Computed properties of TiIr2Cu (P4/mmm)

The starting structure is a calculated one from the Alexandria database (agm002321947).

Structure relaxed by r2SCAN in our DFT code. Relaxed separately: PBEsol (our DFT code).

Computing times, on virtual CPUs of a shared AMD EPYC server
Method | k-points | One run
r2SCAN (our DFT code) | 10×10×10 | 34 s on 1 CPU
PBEsol (our DFT code) | 10×10×10 | 32 s on 1 CPU
SCAN+rVV10 (VASP) | 10×10×10 | not given
r2SCAN+SOC (our DFT code) | 10×10×10 | 69 s on 1 CPU
HSE06 (our DFT code) | 8×8×8 | 38 s on 4 CPUs
HSE12 (our DFT code) | 8×8×8 | 42 s on 4 CPUs
One run is the wall time to compute the 4-atom cell from scratch, at fixed geometry with those k-points, plus any analysis of its bands, orbitals and charges, which differs between methods.

The plasma energy is the unscreened one, from the bands' slopes on the Fermi surface, which was sampled on a fine grid of its own, and not on the k-mesh. It is not the plasmon's energy, which is shifted by transitions between bands. Among metals that have been measured, Drude fits to optical data mostly come within 10% of such values for simple and noble metals. They are up to about 40% lower for transition metals and their compounds, and lower still for strongly correlated ones. The mean over directions is a root mean square. Spin-orbit coupling can matter with Ir: in tests on metals with 5d elements, it lowered the plasma energy by 5% typically and 17% at most. The resistivity is only the part that phonons cause in a perfect, ordered crystal, by the Boltzmann equation with harmonic phonons and no thermal expansion. In tests, half of 74 compounds measured 1.1 to 2 times r2SCAN's value, or 1.2 to 2.1 times PBEsol's, in part from their defects. A quarter measured more, carbides often several times as much, and a few about a third less than was computed. Spin-orbit coupling is left out, and can matter with Ir: in tests with Ta, W, Re, Ir and Pt, leaving it out put the resistivity 4 to 36% low. The mean over directions is the inverse of the mean conductivity, and is near a polycrystal's value.

Property | Method and value
Formation energy (eV/atom) | r2SCAN gives −0.565, PBEsol gives −0.515
Volume per atom (Å³) | r2SCAN gives 13.69, PBEsol gives 13.50
Resistivity from phonons at 300 K (mean over directions), in μΩ cm | r2SCAN gives 27.3, PBEsol gives 24.1
Drude plasma energy (mean over directions), in eV | r2SCAN gives 4.49, PBEsol gives 4.51

It has no band gap in r2SCAN, and the states at the Fermi level are mainly Ir d. It has none in HSE06 or HSE12 either.

At 0 K, r2SCAN finds no imaginary vibration in a supercell of 144 atoms.

The crystal is tetragonal (P4/mmm). Its primitive cell in extended XYZ format, in Å:
4
Lattice="3.908 0 0 0 3.908 0 0 0 3.5865" pbc="T T T"
Ti 0 0 0
Cu 1.954 1.954 0
Ir 0 1.954 1.793
Ir 1.954 0 1.793